Computed properties of Ge3ZnO4 (Cmmm)

Ge3ZnO4 was modelled from Mg3ZnO4 (Cmmm; itself made from MgO by substitution) by replacing Mg by Ge.

We optimised the atoms and lattice with plane-wave PBE in GPAW, keeping the symmetry. For comparison we relaxed it with the machine-learned potential MACE-MPA-0.

Computing times, on virtual CPUs of a shared server
Method | k-points | One run
PBE (GPAW) | 7×7×12 | 3.9 min on 4 CPUs
MACE-MPA-0 | n/a | under 1 s on 1 CPU
One run is the wall time to compute the 8-atom cell from scratch, at fixed geometry with those k-points, plus any analysis of its bands, orbitals and charges, which differs between methods.

A machine-learned potential finds that this structure, once disturbed, distorts and gains at least 326 meV per atom. The density of states is a broadened average over interpolated bands, and can be 20% or more from the value at the Fermi level itself.

Property | PBE | MACE-MPA-0
Formation energy (eV/atom) | −0.755 | −0.903
Volume per atom (Å³) | 12.61 | 12.86
Bulk modulus (GPa) | n/a | 159
Density of states within 0.4 eV of E_F (states/eV per atom) | 0.06 | n/a

It has no band gap in PBE, and the states at the Fermi level are mainly O p and Ge p.

At 0 K, MACE-MPA-0 finds it unstable, with imaginary vibration at the zone centre (down to 288i cm⁻¹).

data_Ge3ZnO4
_symmetry_space_group_name_H-M 'Cmmm'
_symmetry_Int_Tables_number 65
_cell_length_a 6.61
_cell_length_b 9.31
_cell_length_c 3.278
_cell_angle_alpha 90
_cell_angle_beta 90
_cell_angle_gamma 90
loop_
_atom_site_label
_atom_site_fract_x
_atom_site_fract_y
_atom_site_fract_z
O1 0 0.2383 0
O2 0.2304 0 0.5
Ge1 0.25 0.25 0.5
Ge2 0 0.5 0
Zn1 0 0 0